Relaxed structures: TaRuCoPt

In TaRuCoPt, every Co atom was replaced by Ni or Cu. Each began in the structure of TaRuCoPt, and the atoms and the lattice relaxed within its symmetry.

TaRuCoPt (Pmmm), relaxed in BEEF-vdW (VASP):
{"group": "Pmmm", "cell": {"a": 3.779, "b": 3.815, "c": 3.982}, "sites": [["Co", "1d", 0.5, 0, 0.5], ["Pt", "1g", 0, 0.5, 0.5], ["Ru", "1f", 0.5, 0.5, 0], ["Ta", "1a", 0, 0, 0]]}

TaRuNiPt (Pmmm), relaxed in PBEsol (VASP):
{"group": "Pmmm", "cell": {"a": 3.719, "b": 3.765, "c": 3.963}, "sites": [["Ni", "1g", 0, 0.5, 0.5], ["Pt", "1d", 0.5, 0, 0.5], ["Ru", "1f", 0.5, 0.5, 0], ["Ta", "1a", 0, 0, 0]]}

TaRuNiPt (Pmmm), relaxed in BEEF-vdW (VASP):
{"group": "Pmmm", "cell": {"a": 3.767, "b": 3.825, "c": 4.026}, "sites": [["Ni", "1g", 0, 0.5, 0.5], ["Pt", "1d", 0.5, 0, 0.5], ["Ru", "1f", 0.5, 0.5, 0], ["Ta", "1a", 0, 0, 0]]}

TaRuCuPt (Pmmm), relaxed in PBEsol (VASP):
{"group": "Pmmm", "cell": {"a": 3.595, "b": 3.829, "c": 4.12}, "sites": [["Cu", "1g", 0, 0.5, 0.5], ["Pt", "1d", 0.5, 0, 0.5], ["Ru", "1f", 0.5, 0.5, 0], ["Ta", "1a", 0, 0, 0]]}

TaRuCuPt (Pmmm), relaxed in BEEF-vdW (VASP):
{"group": "Pmmm", "cell": {"a": 3.624, "b": 3.904, "c": 4.2}, "sites": [["Cu", "1g", 0, 0.5, 0.5], ["Pt", "1d", 0.5, 0, 0.5], ["Ru", "1f", 0.5, 0.5, 0], ["Ta", "1a", 0, 0, 0]]}
